Relaxed structures: Ag4Al3

In Ag4Al3, a fraction x of the Ag atoms was replaced by Pd. Every composition used one cell of 7 atoms with 4 of these sites, and the atoms and the lattice relaxed.

Ag4Al3 (Immm), relaxed in r2SCAN+D3(BJ):
{"group": "Immm", "cell": {"a": 2.955, "b": 3.883, "c": 19.52}, "sites": [["Ag", "4i", 0, 0, 0.1487], ["Ag", "4i", 0, 0, 0.429], ["Al", "2a", 0, 0, 0], ["Al", "4i", 0, 0, 0.2873]]}

Ag3PdAl3 (I4mm), unstable to distortion according to a learned potential, relaxed in PBEsol:
{"group": "I4mm", "cell": {"a": 3.319, "c": 19.874}, "sites": [["Ag", "2a", 0, 0, 0.4297], ["Ag", "2a", 0, 0, 0.5712], ["Ag", "2a", 0, 0, 0.849], ["Al", "2a", 0, 0, 0.004], ["Al", "2a", 0, 0, 0.2855], ["Al", "2a", 0, 0, 0.7059], ["Pd", "2a", 0, 0, 0.1548]]}

Ag3PdAl3 (I4mm), unstable to distortion according to a learned potential, relaxed in r2SCAN+D3(BJ):
{"group": "I4mm", "cell": {"a": 3.291, "c": 20.099}, "sites": [["Ag", "2a", 0, 0, 0.1513], ["Ag", "2a", 0, 0, 0.4287], ["Ag", "2a", 0, 0, 0.57], ["Al", "2a", 0, 0, 0.2935], ["Al", "2a", 0, 0, 0.7156], ["Al", "2a", 0, 0, 0.9962], ["Pd", "2a", 0, 0, 0.8447]]}

Ag2Pd2Al3 (Imm2), relaxed in PBEsol:
{"group": "Imm2", "cell": {"a": 3.131, "b": 3.444, "c": 19.788}, "sites": [["Ag", "2a", 0, 0, 0.1498], ["Ag", "2a", 0, 0, 0.4291], ["Al", "2a", 0, 0, 0.0065], ["Al", "2a", 0, 0, 0.2927], ["Al", "2a", 0, 0, 0.7104], ["Pd", "2a", 0, 0, 0.5683], ["Pd", "2a", 0, 0, 0.8432]]}

Ag2Pd2Al3 (Imm2), relaxed in r2SCAN+D3(BJ):
{"group": "Imm2", "cell": {"a": 3.105, "b": 3.417, "c": 19.978}, "sites": [["Ag", "2a", 0, 0, 0.1498], ["Ag", "2a", 0, 0, 0.4291], ["Al", "2a", 0, 0, 0.0067], ["Al", "2a", 0, 0, 0.292], ["Al", "2a", 0, 0, 0.7116], ["Pd", "2a", 0, 0, 0.5677], ["Pd", "2a", 0, 0, 0.843]]}

AgPd3Al3 (Imm2), relaxed in PBEsol:
{"group": "Imm2", "cell": {"a": 2.955, "b": 3.583, "c": 19.656}, "sites": [["Ag", "2a", 0, 0, 0.4287], ["Al", "2a", 0, 0, 0.0107], ["Al", "2a", 0, 0, 0.2894], ["Al", "2a", 0, 0, 0.7055], ["Pd", "2a", 0, 0, 0.1553], ["Pd", "2a", 0, 0, 0.5687], ["Pd", "2a", 0, 0, 0.8417]]}

AgPd3Al3 (Imm2), relaxed in r2SCAN+D3(BJ):
{"group": "Imm2", "cell": {"a": 2.964, "b": 3.526, "c": 19.805}, "sites": [["Ag", "2a", 0, 0, 0.4289], ["Al", "2a", 0, 0, 0.0106], ["Al", "2a", 0, 0, 0.2887], ["Al", "2a", 0, 0, 0.7063], ["Pd", "2a", 0, 0, 0.1555], ["Pd", "2a", 0, 0, 0.5685], ["Pd", "2a", 0, 0, 0.8415]]}

Pd4Al3 (Immm), relaxed in PBEsol:
{"group": "Immm", "cell": {"a": 2.885, "b": 3.627, "c": 19.317}, "sites": [["Al", "2a", 0, 0, 0], ["Al", "4i", 0, 0, 0.2934], ["Pd", "4i", 0, 0, 0.1563], ["Pd", "4i", 0, 0, 0.4306]]}

Pd4Al3 (Immm), relaxed in r2SCAN+D3(BJ):
{"group": "Immm", "cell": {"a": 2.892, "b": 3.569, "c": 19.464}, "sites": [["Al", "2a", 0, 0, 0], ["Al", "4i", 0, 0, 0.2925], ["Pd", "4i", 0, 0, 0.1565], ["Pd", "4i", 0, 0, 0.4308]]}

Pd4Al3 (Immm), relaxed in HISS:
{"group": "Immm", "cell": {"a": 2.948, "b": 3.499, "c": 19.793}, "sites": [["Al", "2a", 0, 0, 0], ["Al", "4i", 0, 0, 0.2933], ["Pd", "4i", 0, 0, 0.1572], ["Pd", "4i", 0, 0, 0.4315]]}

Pd4Al3 (Immm), relaxed in HSE06:
{"group": "Immm", "cell": {"a": 2.936, "b": 3.554, "c": 19.664}, "sites": [["Al", "2a", 0, 0, 0], ["Al", "4i", 0, 0, 0.2935], ["Pd", "4i", 0, 0, 0.1574], ["Pd", "4i", 0, 0, 0.4312]]}
